Relaxed structures: CdGeP2

In CdGeP2, a fraction x of the P atoms was replaced by As. Every composition used one cell of 8 atoms with 4 of these sites, and the atoms and the lattice relaxed.

CdGeP2 (I-42d), relaxed in SOGGA (VASP):
{"group": "I-42d", "cell": {"a": 5.697, "c": 10.788}, "sites": [["Cd", "4a", 0, 0, 0], ["Ge", "4b", 0, 0, 0.5], ["P", "8d", 0.2195, 0.75, 0.625]]}

CdGeP2 (I-42d), relaxed in SCAN (VASP):
{"group": "I-42d", "cell": {"a": 5.747, "c": 10.85}, "sites": [["Cd", "4a", 0, 0, 0], ["Ge", "4b", 0, 0, 0.5], ["P", "8d", 0.2181, 0.75, 0.625]]}

Cd2Ge2AsP3 (C2), relaxed in HISS (our DFT code):
{"group": "C2", "cell": {"a": 12.297, "b": 5.761, "c": 5.798, "beta": 117.68}, "sites": [["As", "2b", 0, 0.8453, 0.5], ["Cd", "4c", 0.1289, 0.1319, 0.3708], ["Ge", "4c", 0.1267, 0.6197, 0.8814], ["P", "2a", 0, 0.4073, 0], ["P", "4c", 0.2496, 0.3721, 0.7857]]}

CdGeAsP (I212121), relaxed in SOGGA (VASP):
{"group": "I2_12_12_1", "cell": {"a": 5.759, "b": 5.851, "c": 11.041}, "sites": [["As", "4a", 0.2292, 0, 0.25], ["Cd", "4c", 0, 0.25, 0.6152], ["Ge", "4c", 0, 0.25, 0.1221], ["P", "4b", 0.25, 0.4654, 0]]}

CdGeAsP (I212121), relaxed in SCAN (VASP):
{"group": "I2_12_12_1", "cell": {"a": 5.805, "b": 5.893, "c": 11.118}, "sites": [["As", "4a", 0.2275, 0, 0.25], ["Cd", "4c", 0, 0.25, 0.616], ["Ge", "4c", 0, 0.25, 0.1223], ["P", "4b", 0.25, 0.4644, 0]]}

CdGeAsP (I212121), relaxed in HISS (our DFT code):
{"group": "I2_12_12_1", "cell": {"a": 5.793, "b": 5.867, "c": 11.018}, "sites": [["As", "4a", 0.223, 0, 0.25], ["Cd", "4c", 0, 0.25, 0.6172], ["Ge", "4c", 0, 0.25, 0.1217], ["P", "4b", 0.25, 0.4624, 0]]}

Cd2Ge2As3P (C2), relaxed in HISS (our DFT code):
{"group": "C2", "cell": {"a": 12.532, "b": 5.906, "c": 5.87, "beta": 117.44}, "sites": [["As", "2a", 0, 0.5924, 0], ["As", "4c", 0.2497, 0.1221, 0.2782], ["Cd", "4c", 0.1211, 0.8821, 0.8627], ["Ge", "4c", 0.1233, 0.3696, 0.3783], ["P", "2b", 0, 0.1601, 0.5]]}
